Relaxed structures: Rb2CdCl4

Films of Rb2CdCl4 with (100) faces were cut to different thicknesses. Each has the bulk's composition, and bare surfaces. Indices refer to the conventional cell of the ordered crystal (I4/mmm). The in-plane lattice was held at the bulk's, and all atoms relaxed.

Rb2CdCl4 (I4/mmm), relaxed in PBEsol (GPAW):
{"group": "I4/mmm", "cell": {"a": 5.179, "c": 16.002}, "sites": [["Cd", "2a", 0, 0, 0], ["Cl", "4c", 0, 0.5, 0], ["Cl", "4e", 0, 0, 0.1605], ["Rb", "4e", 0, 0, 0.3609]]}

The (100) surface of Rb2CdCl4 (I4/mmm), 5.2 Å film, relaxed in PBEsol (GPAW):
14
Lattice="5.1801 0 0 0 15.9995 0 0 0 15.5969" pbc="T T F"
Cl 0 0 5.945
Cl 0 8 6.607
Rb 2.59 2.282 6.702
Rb 2.59 13.718 6.702
Cl 2.59 5.496 6.899
Cl 2.59 10.504 6.899
Cd 2.59 8 7.108
Cd 0 0 8.489
Cl 0 2.504 8.698
Cl 0 13.495 8.698
Rb 0 5.718 8.895
Rb 0 10.281 8.895
Cl 2.59 0 8.99
Cl 2.59 8 9.652

The (100) surface of Rb2CdCl4 (I4/mmm), 7.8 Å film, relaxed in PBEsol (GPAW):
21
Lattice="5.1801 0 0 0 15.9995 0 0 0 18.1938" pbc="T T F"
Cl 0 8 6.3
Cl 0 0 6.503
Cd 2.59 8 6.521
Cl 2.59 5.483 6.597
Cl 2.59 10.516 6.597
Rb 2.59 2.347 6.843
Rb 2.59 13.652 6.843
Cd 0 0 9.097
Cl 2.59 0 9.097
Cl 0 2.628 9.097
Rb 0 5.91 9.097
Cl 2.59 8 9.097
Rb 0 10.089 9.097
Cl 0 13.372 9.097
Rb 2.59 2.347 11.35
Rb 2.59 13.652 11.35
Cl 2.59 5.483 11.596
Cl 2.59 10.516 11.596
Cl 0 0 11.691
Cd 2.59 8 11.672
Cl 0 8 11.893

The (100) surface of Rb2CdCl4 (I4/mmm), 10.4 Å film, relaxed in PBEsol (GPAW):
28
Lattice="5.1801 0 0 0 15.9995 0 0 0 20.7906" pbc="T T F"
Cl 0 0 6.246
Cl 0 8 6.418
Cd 2.59 8 6.745
Rb 2.59 2.316 6.821
Cl 2.59 5.504 6.751
Cl 2.59 10.496 6.751
Rb 2.59 13.684 6.821
Cd 0 0 8.802
Cl 0 2.599 8.887
Cl 0 13.4 8.887
Rb 0 5.832 8.978
Rb 0 10.168 8.978
Cl 2.59 0 9.091
Cl 2.59 8 9.346
Cl 0 0 11.444
Cl 0 8 11.699
Rb 2.59 2.168 11.812
Rb 2.59 13.831 11.812
Cl 2.59 5.401 11.904
Cl 2.59 10.599 11.904
Cd 2.59 8 11.989
Cd 0 0 14.046
Cl 0 2.496 14.04
Rb 0 5.684 13.97
Rb 0 10.315 13.97
Cl 0 13.504 14.04
Cl 2.59 0 14.373
Cl 2.59 8 14.545

The (100) surface of Rb2CdCl4 (I4/mmm), 13.0 Å film, relaxed in PBEsol (GPAW):
35
Lattice="5.1801 0 0 0 15.9995 0 0 0 23.3875" pbc="T T F"
Cl 0 8 6.29
Cl 0 0 6.439
Cd 2.59 8 6.546
Cl 2.59 5.489 6.628
Cl 2.59 10.511 6.628
Rb 2.59 2.325 6.924
Rb 2.59 13.675 6.924
Cd 0 0 9.012
Rb 0 5.854 8.992
Rb 0 10.145 8.992
Cl 0 2.587 9.082
Cl 2.59 8 9.131
Cl 0 13.412 9.082
Cl 2.59 0 9.209
Cl 0 0 11.694
Rb 2.59 2.252 11.694
Cl 2.59 5.417 11.694
Cl 0 8 11.694
Cd 2.59 8 11.694
Cl 2.59 10.582 11.694
Rb 2.59 13.747 11.694
Cl 2.59 0 14.179
Cl 0 2.587 14.305
Cl 2.59 8 14.256
Cl 0 13.412 14.305
Cd 0 0 14.375
Rb 0 5.854 14.395
Rb 0 10.145 14.395
Rb 2.59 2.325 16.464
Rb 2.59 13.675 16.464
Cl 2.59 5.489 16.76
Cd 2.59 8 16.842
Cl 2.59 10.511 16.76
Cl 0 0 16.948
Cl 0 8 17.098
